Relaxed structures: Ca4MgTe5

In Ca4MgTe5, every Ca atom was replaced by Sr, Cd or Ba. Each began in the structure of Ca4MgTe5, and the atoms and the lattice relaxed within its symmetry.

Ca4MgTe5 (R-3m), relaxed in GAM (VASP):
{"group": "R-3m", "cell": {"a": 4.535, "c": 55.607}, "sites": [["Ca", "6c", 0, 0, 0.2008], ["Ca", "6c", 0, 0, 0.3978], ["Mg", "3a", 0, 0, 0], ["Te", "3b", 0, 0, 0.5], ["Te", "6c", 0, 0, 0.0985], ["Te", "6c", 0, 0, 0.3035]]}

Sr4MgTe5 (R-3m), relaxed in PBEsol (our DFT code):
{"group": "R-3m", "cell": {"a": 4.569, "c": 56.177}, "sites": [["Mg", "3a", 0, 0, 0], ["Sr", "6c", 0, 0, 0.2013], ["Sr", "6c", 0, 0, 0.3961], ["Te", "3b", 0, 0, 0.5], ["Te", "6c", 0, 0, 0.0974], ["Te", "6c", 0, 0, 0.3058]]}

Sr4MgTe5 (R-3m), relaxed in GAM (VASP):
{"group": "R-3m", "cell": {"a": 4.725, "c": 57.938}, "sites": [["Mg", "3a", 0, 0, 0], ["Sr", "6c", 0, 0, 0.2013], ["Sr", "6c", 0, 0, 0.3962], ["Te", "3b", 0, 0, 0.5], ["Te", "6c", 0, 0, 0.0975], ["Te", "6c", 0, 0, 0.3056]]}

Cd4MgTe5 (R-3m), unstable to distortion according to a learned potential, relaxed in PBEsol (our DFT code):
{"group": "R-3m", "cell": {"a": 4.222, "c": 52.079}, "sites": [["Cd", "6c", 0, 0, 0.2002], ["Cd", "6c", 0, 0, 0.3993], ["Mg", "3a", 0, 0, 0], ["Te", "3b", 0, 0, 0.5], ["Te", "6c", 0, 0, 0.0996], ["Te", "6c", 0, 0, 0.3009]]}

Cd4MgTe5 (R-3m), unstable to distortion according to a learned potential, relaxed in GAM (VASP):
{"group": "R-3m", "cell": {"a": 4.442, "c": 54.6}, "sites": [["Cd", "6c", 0, 0, 0.2004], ["Cd", "6c", 0, 0, 0.3987], ["Mg", "3a", 0, 0, 0], ["Te", "3b", 0, 0, 0.5], ["Te", "6c", 0, 0, 0.0989], ["Te", "6c", 0, 0, 0.3025]]}

Ba4MgTe5 (R-3m), relaxed in GAM (VASP):
{"group": "R-3m", "cell": {"a": 4.939, "c": 60.379}, "sites": [["Ba", "6c", 0, 0, 0.2019], ["Ba", "6c", 0, 0, 0.3943], ["Mg", "3a", 0, 0, 0], ["Te", "3b", 0, 0, 0.5], ["Te", "6c", 0, 0, 0.0962], ["Te", "6c", 0, 0, 0.3078]]}

Sr4MgTe5 (R-3m), held on the lattice of Ca4MgTe5, relaxed in r2SCAN (our DFT code):
{"group": "R-3m", "cell": {"a": 4.448, "c": 54.624}, "sites": [["Mg", "3a", 0, 0, 0], ["Sr", "6c", 0, 0, 0.2014], ["Sr", "6c", 0, 0, 0.3958], ["Te", "3b", 0, 0, 0.5], ["Te", "6c", 0, 0, 0.0972], ["Te", "6c", 0, 0, 0.306]]}

Sr4MgTe5 (R-3m), held on the lattice of Ca4MgTe5, relaxed in PBEsol (our DFT code):
{"group": "R-3m", "cell": {"a": 4.392, "c": 53.93}, "sites": [["Mg", "3a", 0, 0, 0], ["Sr", "6c", 0, 0, 0.2014], ["Sr", "6c", 0, 0, 0.3958], ["Te", "3b", 0, 0, 0.5], ["Te", "6c", 0, 0, 0.0972], ["Te", "6c", 0, 0, 0.306]]}

Sr4MgTe5 (R-3m), held on the lattice of Ca4MgTe5, relaxed in GAM (VASP):
{"group": "R-3m", "cell": {"a": 4.535, "c": 55.601}, "sites": [["Mg", "3a", 0, 0, 0], ["Sr", "6c", 0, 0, 0.2014], ["Sr", "6c", 0, 0, 0.3958], ["Te", "3b", 0, 0, 0.5], ["Te", "6c", 0, 0, 0.0972], ["Te", "6c", 0, 0, 0.306]]}
